Crystal record: AuAsO2 (R-3m)

This crystal was modelled from AuSbO2 (C2/m; itself made from FeO by substitution) by replacing Sb by As.

How was it computed?
PBEsol: plane-wave DFT (Quantum ESPRESSO), gave the structure
MACE-MPA-0: machine-learned potential, relaxed for itself
LAK: meta-GGA DFT (VASP), at the PBEsol geometry
PBE: plane-wave DFT (VASP), at the PBEsol geometry

Computing times, on virtual CPUs of a shared server
Method | k-points | One run
PBEsol (Quantum ESPRESSO) | 11×11×11 | 1.8 min on 1 CPU
PBE (VASP) | 11×11×11 | not given
LAK (VASP) | 11×11×11 | not given
MACE-MPA-0 | n/a | under 1 s on 1 CPU
One run is the wall time to compute the 4-atom cell from scratch, at fixed geometry with those k-points, plus any analysis of its bands, orbitals and charges, which differs between methods.

A machine-learned potential finds that this structure, once disturbed, distorts and gains at least 191 meV per atom. In PBE, the valence edge lies off the points of symmetry and was only roughly located, which at times puts the hole mass 10% or more off.

Where are the atoms?
data_AuAsO2
_symmetry_space_group_name_H-M 'R-3m'
_symmetry_Int_Tables_number 166
_cell_length_a 3.235
_cell_length_b 3.235
_cell_length_c 18.842
_cell_angle_alpha 90
_cell_angle_beta 90
_cell_angle_gamma 120
loop_
_atom_site_label
_atom_site_fract_x
_atom_site_fract_y
_atom_site_fract_z
O1 0 0 0.1083
As1 0 0 0.5
Au1 0 0 0

As has 6 O at 2.17 Å.

What does the calculation predict?
Property | Method and value
Band gap (eV) | PBEsol gives 0.26, LAK gives 0.56, PBE gives 0.33
Formation energy (eV/atom) | PBEsol gives −0.450, MACE-MPA-0 gives −0.568
Volume per atom (Å³) | PBEsol gives 14.23, MACE-MPA-0 gives 15.12
Bulk modulus (GPa) | MACE-MPA-0 gives 89
Harmonic-mean electron mass (m_e) | PBE gives 0.413
Harmonic-mean hole mass (m_e) | PBE gives 1.42

In VASP, PBEsol gives a formation energy of −0.493 eV/atom.

What is known of its stability?
At 0 K, MACE-MPA-0 finds it unstable, with imaginary vibration at the zone centre (down to 162i cm⁻¹).